Computed properties of LaGa3 (Pmmn)

This crystal was modelled from LaAl3 (Pmmn) by replacing Al by Ga.

r2SCAN: meta-GGA DFT (our DFT code), gave the structure
HSE06: hybrid DFT (our DFT code), relaxed for itself
PBEsol: plane-wave DFT (our DFT code), relaxed for itself

Computing times, on virtual CPUs of a shared AMD EPYC server
Method | k-points | One run
r2SCAN (our DFT code) | 8×6×6 | 78 s on 1 CPU
PBEsol (our DFT code) | 8×6×6 | 58 s on 1 CPU
r2SCAN+SOC (our DFT code) | 8×6×6 | 92 s on 2 CPUs
HSE06 (our DFT code) | 7×5×5 | 65 s on 4 CPUs
HSE12s (our DFT code) | 7×5×5 | 1.9 min on 4 CPUs
One run is the wall time to compute the 8-atom cell from scratch, at fixed geometry with those k-points, plus any analysis of its bands, orbitals and charges, which differs between methods.

The resistivity is only the part that phonons cause in a perfect, ordered crystal, by the Boltzmann equation with harmonic phonons and no thermal expansion. In tests, half of 74 compounds measured 1.1 to 2 times r2SCAN's value, or 1.2 to 2.1 times PBEsol's, in part from their defects. A quarter measured more, carbides often several times as much, and a few about a third less than was computed. The mean over directions is the inverse of the mean conductivity, and is near a polycrystal's value. HSE06 tends to make a metal's bands too wide and its moments too large, so a GGA is often nearer to measurement.

The crystal is orthorhombic (Pmmn). Its primitive cell in extended XYZ format, in Å:
8
Lattice="4.485 0 0 0 6.3716 0 0 0 6.0549" pbc="T T T"
Ga 0 3.186 1.748
Ga 2.242 0 4.307
Ga 0 4.927 3.874
Ga 2.242 4.631 2.181
Ga 0 1.445 3.874
Ga 2.242 1.741 2.181
La 0 0 0.723
La 2.242 3.186 5.332

At 0 K, r2SCAN finds no imaginary vibration in a supercell of 96 atoms.

Property | r2SCAN | HSE06 | PBEsol
Formation energy (eV/atom) | −0.584 | −0.604 | −0.566
Volume per atom (Å³) | 21.63 | 21.67 | 20.87
Resistivity from phonons at 300 K (mean over directions), in μΩ cm | 33.3 | n/a | 27.0
Bulk modulus (GPa) | n/a | n/a | 71

It has no band gap in r2SCAN, and the states at the Fermi level are mainly Ga p and La d. It has none in HSE06 or HSE12s either. LDA in the program GPAW has no result, as it didn't converge within the allowed steps. Local-orbital rev-vdW-DF2 in the program CP2K has no result, as its relaxation didn't settle in 14 steps.